Relaxed structures: Y2CuSe

Films of Y2CuSe with (100) faces were cut to different thicknesses. Each has the bulk's composition, and bare surfaces. Indices refer to the conventional cell of the ordered crystal (P21/m). The in-plane lattice was held at the bulk's, and all atoms relaxed.

Y2CuSe (Cmcm), relaxed in PBEsol:
{"group": "Cmcm", "cell": {"a": 3.909, "b": 22.441, "c": 4.049}, "sites": [["Cu", "4c", 0, 0.4635, 0.75], ["Se", "4c", 0, 0.1926, 0.75], ["Y", "4c", 0, 0.0661, 0.75], ["Y", "4c", 0, 0.3188, 0.75]]}

Y2CuSe (Cmcm), relaxed in r2SCAN+D3(BJ):
{"group": "Cmcm", "cell": {"a": 3.941, "b": 22.569, "c": 4.068}, "sites": [["Cu", "4c", 0, 0.4626, 0.75], ["Se", "4c", 0, 0.1932, 0.75], ["Y", "4c", 0, 0.0657, 0.75], ["Y", "4c", 0, 0.3211, 0.75]]}

The (100) surface of Y2CuSe (Cmcm), 3.9 Å film, relaxed in r2SCAN:
8
Lattice="4.0836 0 0 0 11.5335 0 0 0 16.3382" pbc="T T F"
Se 3.063 7.149 6.788
Y 3.063 10.103 6.81
Y 3.063 4.419 7.726
Cu 3.063 1.192 8.009
Cu 1.021 11.021 8.33
Y 1.021 7.793 8.612
Y 1.021 2.11 9.528
Se 1.021 5.063 9.55

The (100) surface of Y2CuSe (Cmcm), 3.9 Å film, relaxed in PBEsol:
8
Lattice="4.0492 0 0 0 11.3881 0 0 0 16.3382" pbc="T T F"
Se 3.037 7.059 6.776
Y 3.037 9.949 6.798
Y 3.037 4.381 7.755
Cu 3.037 1.152 8.02
Cu 1.012 10.907 8.318
Y 1.012 7.678 8.584
Y 1.012 2.11 9.54
Se 1.012 5 9.562

The (100) surface of Y2CuSe (Cmcm), 3.9 Å film, relaxed in r2SCAN+D3(BJ):
8
Lattice="4.0677 0 0 0 11.4583 0 0 0 16.3382" pbc="T T F"
Se 3.051 7.101 6.785
Y 3.051 10.045 6.786
Y 3.051 4.375 7.72
Cu 3.051 1.194 8.013
Cu 1.017 10.939 8.325
Y 1.017 7.759 8.619
Y 1.017 2.088 9.552
Se 1.017 5.032 9.554

The (100) surface of Y2CuSe (Cmcm), 7.7 Å film, relaxed in r2SCAN:
16
Lattice="4.0836 0 0 0 11.5335 0 0 0 20.1893" pbc="T T F"
Se 3.063 7.222 6.782
Y 3.063 10.072 6.788
Y 3.063 4.431 7.506
Cu 3.063 1.172 8.087
Cu 1.021 11.064 8.34
Y 1.021 7.821 8.792
Se 1.021 5.01 9.348
Y 1.021 2.189 9.771
Y 3.063 10.703 10.418
Se 3.063 7.882 10.842
Y 3.063 5.071 11.397
Cu 3.063 1.828 11.85
Cu 1.021 0.187 12.103
Y 1.021 8.461 12.683
Y 1.021 2.82 13.401
Se 1.021 5.67 13.408

The (100) surface of Y2CuSe (Cmcm), 7.7 Å film, relaxed in PBEsol:
16
Lattice="4.0492 0 0 0 11.3881 0 0 0 20.1893" pbc="T T F"
Se 3.037 7.108 6.808
Y 3.037 9.906 6.839
Y 3.037 4.375 7.572
Cu 3.037 1.122 8.124
Cu 1.012 10.936 8.368
Y 1.012 7.674 8.811
Se 1.012 4.929 9.377
Y 1.012 2.166 9.8
Y 3.037 10.564 10.389
Se 3.037 7.801 10.812
Y 3.037 5.056 11.378
Cu 3.037 1.794 11.822
Cu 1.012 0.219 12.065
Y 1.012 8.355 12.618
Y 1.012 2.823 13.35
Se 1.012 5.622 13.381

The (100) surface of Y2CuSe (Cmcm), 7.7 Å film, relaxed in r2SCAN+D3(BJ):
16
Lattice="4.0677 0 0 0 11.4583 0 0 0 20.1893" pbc="T T F"
Se 3.051 7.176 6.783
Y 3.051 10.019 6.78
Y 3.051 4.389 7.506
Cu 3.051 1.181 8.086
Cu 1.017 10.998 8.34
Y 1.017 7.778 8.793
Se 1.017 4.979 9.348
Y 1.017 2.174 9.776
Y 3.051 10.634 10.413
Se 3.051 7.829 10.841
Y 3.051 5.03 11.396
Cu 3.051 1.81 11.849
Cu 1.017 0.169 12.103
Y 1.017 8.419 12.683
Y 1.017 2.789 13.409
Se 1.017 5.632 13.406

The (100) surface of Y2CuSe (Cmcm), 11.6 Å film, relaxed in r2SCAN:
24
Lattice="4.0836 0 0 0 11.5335 0 0 0 24.0404" pbc="T T F"
Se 3.063 7.244 6.771
Y 3.063 10.114 6.751
Y 3.063 4.383 7.473
Cu 3.063 1.177 8.094
Cu 1.021 11.062 8.333
Y 1.021 7.82 8.745
Se 1.021 5.01 9.275
Y 1.021 2.184 9.797
Y 3.063 10.739 10.4
Se 3.063 7.907 10.799
Y 3.063 5.074 11.28
Cu 3.063 1.848 11.875
Cu 1.021 0.19 12.165
Y 1.021 8.498 12.76
Se 1.021 5.665 13.241
Y 1.021 2.832 13.64
Y 3.063 11.387 14.243
Se 3.063 8.561 14.765
Y 3.063 5.751 15.295
Cu 3.063 2.509 15.708
Cu 1.021 0.861 15.946
Y 1.021 9.189 16.568
Y 1.021 3.458 17.289
Se 1.021 6.327 17.269

The (100) surface of Y2CuSe (Cmcm), 11.6 Å film, relaxed in PBEsol:
24
Lattice="4.0492 0 0 0 11.3881 0 0 0 24.0404" pbc="T T F"
Se 3.037 7.132 6.826
Y 3.037 9.949 6.831
Y 3.037 4.342 7.554
Cu 3.037 1.153 8.143
Cu 1.012 10.952 8.38
Y 1.012 7.683 8.797
Se 1.012 4.929 9.324
Y 1.012 2.159 9.848
Y 3.037 10.596 10.409
Se 3.037 7.821 10.808
Y 3.037 5.052 11.292
Cu 3.037 1.814 11.881
Cu 1.012 0.198 12.159
Y 1.012 8.349 12.748
Se 1.012 5.58 13.232
Y 1.012 2.804 13.632
Y 3.037 11.242 14.192
Se 3.037 8.471 14.717
Y 3.037 5.717 15.243
Cu 3.037 2.448 15.66
Cu 1.012 0.859 15.897
Y 1.012 9.058 16.486
Y 1.012 3.451 17.21
Se 1.012 6.269 17.215

The (100) surface of Y2CuSe (Cmcm), 11.6 Å film, relaxed in r2SCAN+D3(BJ):
24
Lattice="4.0677 0 0 0 11.4583 0 0 0 24.0404" pbc="T T F"
Se 3.051 7.207 6.783
Y 3.051 10.069 6.761
Y 3.051 4.351 7.477
Cu 3.051 1.189 8.11
Cu 1.017 10.996 8.356
Y 1.017 7.785 8.758
Se 1.017 4.985 9.279
Y 1.017 2.175 9.811
Y 3.051 10.673 10.417
Se 3.051 7.856 10.805
Y 3.051 5.035 11.282
Cu 3.051 1.84 11.875
Cu 1.017 0.185 12.166
Y 1.017 8.448 12.758
Se 1.017 5.627 13.235
Y 1.017 2.81 13.624
Y 3.051 11.308 14.229
Se 3.051 8.498 14.761
Y 3.051 5.698 15.282
Cu 3.051 2.487 15.685
Cu 1.017 0.836 15.931
Y 1.017 9.132 16.563
Y 1.017 3.414 17.28
Se 1.017 6.276 17.257

The (100) surface of Y2CuSe (Cmcm), 15.4 Å film, relaxed in r2SCAN:
32
Lattice="4.0836 0 0 0 11.5335 0 0 0 27.8914" pbc="T T F"
Se 3.063 7.245 6.727
Y 3.063 10.118 6.701
Y 3.063 4.395 7.431
Cu 3.063 1.182 8.056
Cu 1.021 11.061 8.291
Y 1.021 7.839 8.698
Se 1.021 5.021 9.238
Y 1.021 2.186 9.773
Y 3.063 10.754 10.353
Se 3.063 7.913 10.76
Y 3.063 5.054 11.256
Cu 3.063 1.868 11.865
Cu 1.021 0.199 12.172
Y 1.021 8.526 12.703
Se 1.021 5.688 13.18
Y 1.021 2.844 13.65
Y 3.063 11.407 14.241
Se 3.063 8.563 14.711
Y 3.063 5.725 15.188
Cu 3.063 2.519 15.719
Cu 1.021 0.85 16.027
Y 1.021 9.197 16.636
Se 1.021 6.338 17.131
Y 1.021 3.496 17.538
Y 3.063 0.531 18.118
Se 3.063 9.229 18.653
Y 3.063 6.412 19.193
Cu 3.063 3.19 19.6
Cu 1.021 1.535 19.835
Y 1.021 9.856 20.46
Y 1.021 4.132 21.191
Se 1.021 7.006 21.164

The (100) surface of Y2CuSe (Cmcm), 15.4 Å film, relaxed in PBEsol:
32
Lattice="4.0492 0 0 0 11.3881 0 0 0 27.8914" pbc="T T F"
Se 3.037 7.129 6.807
Y 3.037 9.948 6.826
Y 3.037 4.351 7.545
Cu 3.037 1.149 8.149
Cu 1.012 10.952 8.38
Y 1.012 7.697 8.778
Se 1.012 4.938 9.315
Y 1.012 2.16 9.858
Y 3.037 10.606 10.403
Se 3.037 7.823 10.797
Y 3.037 5.038 11.29
Cu 3.037 1.835 11.902
Cu 1.012 0.211 12.194
Y 1.012 8.375 12.718
Se 1.012 5.604 13.199
Y 1.012 2.816 13.67
Y 3.037 11.255 14.222
Se 3.037 8.467 14.693
Y 3.037 5.696 15.174
Cu 3.037 2.472 15.697
Cu 1.012 0.848 15.99
Y 1.012 9.033 16.601
Se 1.012 6.249 17.094
Y 1.012 3.465 17.489
Y 3.037 0.523 18.034
Se 3.037 9.133 18.576
Y 3.037 6.374 19.113
Cu 3.037 3.119 19.511
Cu 1.012 1.534 19.743
Y 1.012 9.72 20.347
Y 1.012 4.123 21.066
Se 1.012 6.942 21.085

The (100) surface of Y2CuSe (Cmcm), 15.4 Å film, relaxed in r2SCAN+D3(BJ):
32
Lattice="4.0677 0 0 0 11.4583 0 0 0 27.8914" pbc="T T F"
Y 3.051 10.078 6.728
Se 3.051 7.213 6.75
Y 3.051 4.366 7.449
Cu 3.051 1.199 8.088
Cu 1.017 11.005 8.329
Y 1.017 7.805 8.723
Se 1.017 4.998 9.254
Y 1.017 2.181 9.803
Y 3.051 10.692 10.385
Se 3.051 7.866 10.776
Y 3.051 5.024 11.267
Cu 3.051 1.862 11.881
Cu 1.017 0.197 12.19
Y 1.017 8.477 12.711
Se 1.017 5.654 13.181
Y 1.017 2.827 13.648
Y 3.051 11.33 14.243
Se 3.051 8.504 14.71
Y 3.051 5.681 15.18
Cu 3.051 2.503 15.702
Cu 1.017 0.837 16.01
Y 1.017 9.134 16.624
Se 1.017 6.292 17.115
Y 1.017 3.465 17.507
Y 3.051 0.519 18.089
Se 3.051 9.16 18.637
Y 3.051 6.352 19.169
Cu 3.051 3.153 19.563
Cu 1.017 1.5 19.803
Y 1.017 9.791 20.443
Se 1.017 6.945 21.141
Y 1.017 4.08 21.163
